Tetragonal Rb3Na2Br5 from first principles

Rb3Na2Br5 was derived from K3Na2Br5 (I4/mmm; itself made from KBr by substitution) by replacing K by Rb.

PBE: plane-wave DFT, gave the structure
PBE0: hybrid DFT, at the PBE geometry
PET-MAD-S 1.6: machine-learned potential, relaxed for itself
r2SCAN: meta-GGA DFT, relaxed for itself

Computing times, on virtual CPUs of a shared Intel Xeon (Granite Rapids) server
Method | k-points | One run
PBE | 6×6×6 | 1.7 min on 1 CPU
r2SCAN | 6×6×6 | 1.9 min on 2 CPUs
PBE0 | 3×3×3 | 5.7 min on 1 CPU
PET-MAD-S 1.6 | n/a | under 1 s on 1 CPU
One run is the wall time to compute the 10-atom cell from scratch, at fixed geometry with those k-points, plus any analysis of its bands, orbitals and charges, which differs between methods.

A machine-learned potential finds that this structure, once disturbed, distorts and gains at least 9 meV per atom. The formation energy's elemental references include the Br2 molecule.

Tetragonal, I4/mmm (No. 139), with a = 4.773 Å, c = 33.134 Å
Na 4e (0, 0, 0.4018)
Rb 2a (0, 0, 0), 4e (0, 0, 0.1997)
Br 4e (0, 0, 0.0997), 4e (0, 0, 0.3080), 2b (0, 0, 1/2)

Rb has 6 Br at 3.30 to 3.59 Å; Na has 6 Br at 3.11 to 3.38 Å.

Property | Method and value
Band gap (eV) | PBE gives 3.80, PBE0 gives 5.67, r2SCAN gives 4.55
Formation energy (eV/atom) | PBE gives −1.703, PET-MAD-S 1.6 gives −1.950, r2SCAN gives −1.943
Volume per atom (Å³) | PBE gives 37.74, PET-MAD-S 1.6 gives 35.93, r2SCAN gives 36.31
Harmonic-mean electron mass (m_e) | PBE gives 0.389, r2SCAN gives 0.386
Harmonic-mean hole mass (m_e) | PBE gives 1.75, r2SCAN gives 1.72
Mean electronic permittivity | PBE gives 2.58
Highest TO phonon at Γ (cm⁻¹) | PBE gives 146, PET-MAD-S 1.6 gives 157

In PBE the gap is direct; the valence edge is mainly Br p.

At 0 K, PBE finds it unstable, with imaginary vibration at the zone centre (down to 51i cm⁻¹).